Tetragonal Pt4AuNi5 from first principles

This crystal was modelled from Pt4PdNi5 (P4/mmm) by replacing Pd by Au.

How was it computed?
Structure relaxed by PBEsol in the program VASP. Also run on that structure: the hybrid HSE06 (our DFT code). Relaxed separately: the machine-learned potential PET-OMat-S.

Computing times, on virtual CPUs of a shared AMD EPYC server
Method | k-points | One run
PBEsol (VASP) | 13×13×2 | not given
OFR2 (VASP) | 13×13×2 | not given
r2SCAN (our DFT code) | 13×13×2 | 88 s on 1 CPU
HSE06 (our DFT code) | 12×12×2 | 41 s on 16 CPUs
HSEsol (our DFT code) | 12×12×2 | 48 s on 16 CPUs
PET-OMat-S | n/a | under 1 s on 1 CPU
PBEsol+DMFT (w2dynamics) | 14×14×2 | not given
One run is the wall time to compute the 10-atom cell from scratch, at fixed geometry with those k-points, plus any analysis of its bands, orbitals and charges, which differs between methods. DMFT's k-points and times are for primitive cells, which can have fewer atoms, and one run covers its bands and all the iterations of its loop.

The anisotropy is the energy with the spins across an axis, as a mean over such directions, less that with them along it. Here that axis is the crystal's main axis of symmetry. It is the spin-orbit part alone, with no dipolar or shape energy, for a perfectly ordered crystal at 0 K, from the magnetic force theorem on a finer k-mesh than the one listed (in the first method, 24×24×4). In tests on 17 metals, PBEsol gave the measured sign for 16, but came within a factor of two for only 10. HSE06 tends to make a metal's bands too wide and its moments too large, so a GGA is often nearer to measurement. The spins were started parallel, and another order may lie lower.

Where are the atoms?
data_Pt4AuNi5
_symmetry_space_group_name_H-M 'P4/mmm'
_symmetry_Int_Tables_number 123
_cell_length_a 2.696
_cell_length_b 2.696
_cell_length_c 17.884
_cell_angle_alpha 90
_cell_angle_beta 90
_cell_angle_gamma 90
loop_
_atom_site_label
_atom_site_fract_x
_atom_site_fract_y
_atom_site_fract_z
Ni1 0 0 0
Ni2 0 0 0.1982
Ni3 0 0 0.3949
Au1 0.5 0.5 0.5
Pt1 0.5 0.5 0.0992
Pt2 0.5 0.5 0.2972

What does the calculation predict?
Method | Formation energy (eV/atom) | Spin moment per atom (μB) | Volume per atom (Å³) | Magnetocrystalline anisotropy (positive for an easy axis), in meV/atom
PBEsol | −0.056 | 0.44 | 13.00 | 0.457
HSE06 | n/a | 0.70 | n/a | n/a
PET-OMat-S | −0.061 | n/a | 13.51 | n/a

It has no band gap in PBEsol, and the states at the Fermi level are mainly Ni d and Pt d. It has none in HSE06 or HSEsol either. Dynamical mean-field theory (PBEsol+DMFT in w2dynamics; U = 8.5 eV and J = 0.93 eV on Ni d) describes the paramagnet at 600 K. Such results depend on U and J. The paramagnet is a Fermi liquid. It has a mass enhancement of 1.8 and no large unscreened d moment.

What is known of its stability?
At 0 K, PBEsol in our DFT code finds no imaginary vibration at the zone centre.